Relaxed structures: Mo2S2SeTe

In Mo2S2SeTe, every Mo atom was replaced by Zr, Hf or Pt. Each began in the structure of Mo2S2SeTe, and the atoms and the lattice relaxed within its symmetry.

Zr2S2SeTe (Pm), relaxed in PBE+D3(BJ) (VASP):
{"group": "Pm", "cell": {"a": 6.297, "b": 3.613, "c": 12.821, "beta": 92.16}, "sites": [["S", "1a", 0.3183, 0, 0.3702], ["S", "1a", 0.6911, 0, 0.6321], ["S", "1b", 0.1813, 0.5, 0.6205], ["S", "1b", 0.2035, 0.5, 0.8628], ["Se", "1a", 0.6916, 0, 0.8838], ["Se", "1b", 0.8033, 0.5, 0.1254], ["Te", "1a", 0.2952, 0, 0.0957], ["Te", "1b", 0.8173, 0.5, 0.4093], ["Zr", "1a", 0.356, 0, 0.7341], ["Zr", "1a", 0.636, 0, 0.2494], ["Zr", "1b", 0.1439, 0.5, 0.2605], ["Zr", "1b", 0.8625, 0.5, 0.7561]]}

Pt2S2SeTe (Pm), unstable to distortion according to a learned potential, relaxed in PBE+D3(BJ) (VASP):
{"group": "Pm", "cell": {"a": 5.318, "b": 3.701, "c": 11.798, "beta": 90.15}, "sites": [["Pt", "1a", 0.2521, 0, 0.33], ["Pt", "1a", 0.7472, 0, 0.6654], ["Pt", "1b", 0.249, 0.5, 0.826], ["Pt", "1b", 0.7505, 0.5, 0.179], ["S", "1a", 0.2482, 0, 0.6914], ["S", "1a", 0.7522, 0, 0.308], ["S", "1b", 0.2504, 0.5, 0.2005], ["S", "1b", 0.2547, 0.5, 0.46], ["Se", "1a", 0.749, 0, 0.0381], ["Se", "1b", 0.7488, 0.5, 0.809], ["Te", "1a", 0.2495, 0, 0.9799], ["Te", "1b", 0.7484, 0.5, 0.5127]]}

Zr2S2SeTe (Pm), held on the lattice of Mo2S2SeTe, relaxed in PBE+D3(BJ) (VASP):
{"group": "Pm", "cell": {"a": 5.621, "b": 3.262, "c": 12.857, "beta": 90.52}, "sites": [["S", "1a", 0.3274, 0, 0.3866], ["S", "1a", 0.6804, 0, 0.6204], ["S", "1b", 0.1745, 0.5, 0.6143], ["S", "1b", 0.1846, 0.5, 0.872], ["Se", "1a", 0.678, 0, 0.8893], ["Se", "1b", 0.8184, 0.5, 0.1063], ["Te", "1a", 0.3066, 0, 0.0834], ["Te", "1b", 0.8197, 0.5, 0.4238], ["Zr", "1a", 0.3438, 0, 0.7399], ["Zr", "1a", 0.6571, 0, 0.2517], ["Zr", "1b", 0.1622, 0.5, 0.2628], ["Zr", "1b", 0.8473, 0.5, 0.7494]]}
